Relaxed structures: Mo3ReS6Te2

Hydrostatic pressure was applied to Mo3ReS6Te2. The atoms and the lattice relaxed at each pressure.

Mo3ReS6Te2 (Cm), relaxed in rev-vdW-DF2 (Quantum ESPRESSO):
{"group": "Cm", "cell": {"a": 26.667, "b": 3.228, "c": 5.624, "beta": 99.84}, "sites": [["Mo", "2a", 0.1154, 0.5, 0.9045], ["Mo", "2a", 0.3841, 0, 0.0768], ["Mo", "2a", 0.3844, 0.5, 0.5649], ["Re", "2a", 0.1149, 0, 0.4536], ["S", "2a", 0.0537, 0, 0.7135], ["S", "2a", 0.0614, 0.5, 0.2182], ["S", "2a", 0.1767, 0, 0.8111], ["S", "2a", 0.3253, 0.5, 0.1907], ["S", "2a", 0.4414, 0, 0.7853], ["S", "2a", 0.444, 0.5, 0.2852], ["Te", "2a", 0.1888, 0.5, 0.3169], ["Te", "2a", 0.31, 0, 0.6793]]}

Mo3ReS6Te2 (Cm), at 2 GPa, relaxed in r2SCAN+D3(BJ) (VASP):
{"group": "Cm", "cell": {"a": 25.861, "b": 3.208, "c": 5.598, "beta": 100.53}, "sites": [["Mo", "2a", 0.1159, 0.5, 0.9079], ["Mo", "2a", 0.3837, 0, 0.0733], ["Mo", "2a", 0.3838, 0.5, 0.5606], ["Re", "2a", 0.1157, 0, 0.4575], ["S", "2a", 0.0529, 0, 0.7146], ["S", "2a", 0.0606, 0.5, 0.2188], ["S", "2a", 0.1787, 0, 0.8201], ["S", "2a", 0.3232, 0.5, 0.1831], ["S", "2a", 0.4421, 0, 0.7847], ["S", "2a", 0.4449, 0.5, 0.2843], ["Te", "2a", 0.1906, 0.5, 0.3229], ["Te", "2a", 0.3079, 0, 0.6722]]}

Mo3ReS6Te2 (Cm), at 2 GPa, relaxed in rev-vdW-DF2 (Quantum ESPRESSO):
{"group": "Cm", "cell": {"a": 25.935, "b": 3.207, "c": 5.582, "beta": 100.27}, "sites": [["Mo", "2a", 0.1156, 0.5, 0.9072], ["Mo", "2a", 0.3839, 0, 0.0753], ["Mo", "2a", 0.3841, 0.5, 0.5633], ["Re", "2a", 0.1152, 0, 0.4539], ["S", "2a", 0.0522, 0, 0.7127], ["S", "2a", 0.0596, 0.5, 0.2173], ["S", "2a", 0.1788, 0, 0.816], ["S", "2a", 0.323, 0.5, 0.1861], ["S", "2a", 0.443, 0, 0.7864], ["S", "2a", 0.4455, 0.5, 0.2861], ["Te", "2a", 0.1915, 0.5, 0.3207], ["Te", "2a", 0.3075, 0, 0.675]]}

Mo3ReS6Te2 (Cm), at 4 GPa, relaxed in r2SCAN+D3(BJ) (VASP):
{"group": "Cm", "cell": {"a": 25.425, "b": 3.19, "c": 5.56, "beta": 100.74}, "sites": [["Mo", "2a", 0.1159, 0.5, 0.9097], ["Mo", "2a", 0.3836, 0, 0.0724], ["Mo", "2a", 0.3837, 0.5, 0.5597], ["Re", "2a", 0.1158, 0, 0.4574], ["S", "2a", 0.0519, 0, 0.7142], ["S", "2a", 0.0594, 0.5, 0.2182], ["S", "2a", 0.1801, 0, 0.8232], ["S", "2a", 0.3218, 0.5, 0.1803], ["S", "2a", 0.4432, 0, 0.7853], ["S", "2a", 0.4459, 0.5, 0.2847], ["Te", "2a", 0.1922, 0.5, 0.325], ["Te", "2a", 0.3065, 0, 0.67]]}

Mo3ReS6Te2 (Cm), at 4 GPa, relaxed in rev-vdW-DF2 (Quantum ESPRESSO):
{"group": "Cm", "cell": {"a": 25.488, "b": 3.189, "c": 5.545, "beta": 100.48}, "sites": [["Mo", "2a", 0.1157, 0.5, 0.9095], ["Mo", "2a", 0.3838, 0, 0.0742], ["Mo", "2a", 0.384, 0.5, 0.5623], ["Re", "2a", 0.1153, 0, 0.4537], ["S", "2a", 0.0512, 0, 0.7124], ["S", "2a", 0.0583, 0.5, 0.217], ["S", "2a", 0.1802, 0, 0.8191], ["S", "2a", 0.3216, 0.5, 0.1831], ["S", "2a", 0.4441, 0, 0.7868], ["S", "2a", 0.4466, 0.5, 0.2864], ["Te", "2a", 0.1931, 0.5, 0.323], ["Te", "2a", 0.3061, 0, 0.6727]]}

Mo3ReS6Te2 (Cm), at 6 GPa, relaxed in r2SCAN+D3(BJ) (VASP):
{"group": "Cm", "cell": {"a": 25.101, "b": 3.173, "c": 5.526, "beta": 100.89}, "sites": [["Mo", "2a", 0.116, 0.5, 0.9114], ["Mo", "2a", 0.3835, 0, 0.0716], ["Mo", "2a", 0.3836, 0.5, 0.559], ["Re", "2a", 0.1159, 0, 0.4571], ["S", "2a", 0.0512, 0, 0.7139], ["S", "2a", 0.0584, 0.5, 0.2178], ["S", "2a", 0.1811, 0, 0.8256], ["S", "2a", 0.3207, 0.5, 0.178], ["S", "2a", 0.444, 0, 0.7857], ["S", "2a", 0.4467, 0.5, 0.285], ["Te", "2a", 0.1935, 0.5, 0.3266], ["Te", "2a", 0.3054, 0, 0.6683]]}

Mo3ReS6Te2 (Cm), at 6 GPa, relaxed in rev-vdW-DF2 (Quantum ESPRESSO):
{"group": "Cm", "cell": {"a": 25.161, "b": 3.172, "c": 5.51, "beta": 100.64}, "sites": [["Mo", "2a", 0.1158, 0.5, 0.9111], ["Mo", "2a", 0.3837, 0, 0.0736], ["Mo", "2a", 0.3839, 0.5, 0.5616], ["Re", "2a", 0.1154, 0, 0.4533], ["S", "2a", 0.0504, 0, 0.712], ["S", "2a", 0.0573, 0.5, 0.2164], ["S", "2a", 0.1812, 0, 0.8215], ["S", "2a", 0.3204, 0.5, 0.1809], ["S", "2a", 0.4449, 0, 0.7873], ["S", "2a", 0.4475, 0.5, 0.2868], ["Te", "2a", 0.1944, 0.5, 0.3245], ["Te", "2a", 0.305, 0, 0.6711]]}
